Relaxed structures: Ba3ZrTi2Se9

Biaxial strain was applied to Ba3ZrTi2Se9 in the (100) plane. Positive strain is tensile. The atoms and the rest of the lattice relaxed, so that the only stress is the imposed one.

Ba3ZrTi2Se9 (P4mm), unstable to distortion according to a learned potential, relaxed in PBEsol (VASP):
{"group": "P4mm", "cell": {"a": 5.066, "c": 15.224}, "sites": [["Ba", "1b", 0.5, 0.5, 0.1812], ["Ba", "1b", 0.5, 0.5, 0.5329], ["Ba", "1b", 0.5, 0.5, 0.8553], ["Se", "1a", 0, 0, 0.1862], ["Se", "1a", 0, 0, 0.5331], ["Se", "1a", 0, 0, 0.8603], ["Se", "2c", 0, 0.5, 0.0159], ["Se", "2c", 0, 0.5, 0.3472], ["Se", "2c", 0, 0.5, 0.69], ["Ti", "1a", 0, 0, 0.0312], ["Ti", "1a", 0, 0, 0.7054], ["Zr", "1a", 0, 0, 0.3682]]}

Ba3ZrTi2Se9 (P4mm), -2.4% biaxial strain in the (100) plane, relaxed in PBEsol (VASP):
{"group": "Pmm2", "cell": {"a": 4.945, "b": 5.171, "c": 14.859}, "sites": [["Ba", "1d", 0.5, 0.5, 0.1426], ["Ba", "1d", 0.5, 0.5, 0.4657], ["Ba", "1d", 0.5, 0.5, 0.8189], ["Se", "1a", 0, 0, 0.1398], ["Se", "1a", 0, 0, 0.4667], ["Se", "1a", 0, 0, 0.8142], ["Se", "1b", 0, 0.5, 0.3042], ["Se", "1b", 0, 0.5, 0.6356], ["Se", "1b", 0, 0.5, 0.9784], ["Se", "1c", 0.5, 0, 0.3116], ["Se", "1c", 0.5, 0, 0.6694], ["Se", "1c", 0.5, 0, 0.9876], ["Ti", "1a", 0, 0, 0.2981], ["Ti", "1a", 0, 0, 0.9726], ["Zr", "1a", 0, 0, 0.6347]]}

Ba3ZrTi2Se9 (P4mm), -1.2% biaxial strain in the (100) plane, relaxed in PBEsol (VASP):
{"group": "Pmm2", "cell": {"a": 5.006, "b": 5.125, "c": 15.042}, "sites": [["Ba", "1d", 0.5, 0.5, 0.1432], ["Ba", "1d", 0.5, 0.5, 0.4667], ["Ba", "1d", 0.5, 0.5, 0.8187], ["Se", "1a", 0, 0, 0.1404], ["Se", "1a", 0, 0, 0.4674], ["Se", "1a", 0, 0, 0.8145], ["Se", "1b", 0, 0.5, 0.3048], ["Se", "1b", 0, 0.5, 0.6372], ["Se", "1b", 0, 0.5, 0.9786], ["Se", "1c", 0.5, 0, 0.3111], ["Se", "1c", 0.5, 0, 0.6633], ["Se", "1c", 0.5, 0, 0.9865], ["Ti", "1a", 0, 0, 0.2988], ["Ti", "1a", 0, 0, 0.9732], ["Zr", "1a", 0, 0, 0.6356]]}

Ba3ZrTi2Se9 (P4mm), +1.2% biaxial strain in the (100) plane, relaxed in PBEsol (VASP):
{"group": "Pmm2", "cell": {"a": 4.99, "b": 5.127, "c": 15.407}, "sites": [["Ba", "1d", 0.5, 0.5, 0.1793], ["Ba", "1d", 0.5, 0.5, 0.5379], ["Ba", "1d", 0.5, 0.5, 0.8567], ["Se", "1a", 0, 0, 0.1852], ["Se", "1a", 0, 0, 0.533], ["Se", "1a", 0, 0, 0.8598], ["Se", "1b", 0, 0.5, 0.018], ["Se", "1b", 0, 0.5, 0.3616], ["Se", "1b", 0, 0.5, 0.6932], ["Se", "1c", 0.5, 0, 0.0116], ["Se", "1c", 0.5, 0, 0.3278], ["Se", "1c", 0.5, 0, 0.6878], ["Ti", "1a", 0, 0, 0.0322], ["Ti", "1a", 0, 0, 0.7065], ["Zr", "1a", 0, 0, 0.3694]]}

Ba3ZrTi2Se9 (P4mm), +2.4% biaxial strain in the (100) plane, relaxed in PBEsol (VASP):
{"group": "Pmm2", "cell": {"a": 4.933, "b": 5.188, "c": 15.59}, "sites": [["Ba", "1d", 0.5, 0.5, 0.1783], ["Ba", "1d", 0.5, 0.5, 0.5419], ["Ba", "1d", 0.5, 0.5, 0.8585], ["Se", "1a", 0, 0, 0.1839], ["Se", "1a", 0, 0, 0.5326], ["Se", "1a", 0, 0, 0.8591], ["Se", "1b", 0, 0.5, 0.0187], ["Se", "1b", 0, 0.5, 0.3655], ["Se", "1b", 0, 0.5, 0.6952], ["Se", "1c", 0.5, 0, 0.0089], ["Se", "1c", 0.5, 0, 0.3206], ["Se", "1c", 0.5, 0, 0.686], ["Ti", "1a", 0, 0, 0.0329], ["Ti", "1a", 0, 0, 0.7074], ["Zr", "1a", 0, 0, 0.3705]]}

Ba3ZrTi2Se9 (P4mm), +2.4% biaxial strain in the (100) plane, other dimensions held, relaxed in PBEsol (VASP):
{"group": "Pmm2", "cell": {"a": 5.066, "b": 5.188, "c": 15.59}, "sites": [["Ba", "1d", 0.5, 0.5, 0.1835], ["Ba", "1d", 0.5, 0.5, 0.5429], ["Ba", "1d", 0.5, 0.5, 0.86], ["Se", "1a", 0, 0, 0.1835], ["Se", "1a", 0, 0, 0.5308], ["Se", "1a", 0, 0, 0.8585], ["Se", "1b", 0, 0.5, 0.016], ["Se", "1b", 0, 0.5, 0.3532], ["Se", "1b", 0, 0.5, 0.6916], ["Se", "1c", 0.5, 0, 0.0116], ["Se", "1c", 0.5, 0, 0.3325], ["Se", "1c", 0.5, 0, 0.6878], ["Ti", "1a", 0, 0, 0.0324], ["Ti", "1a", 0, 0, 0.7071], ["Zr", "1a", 0, 0, 0.3687]]}
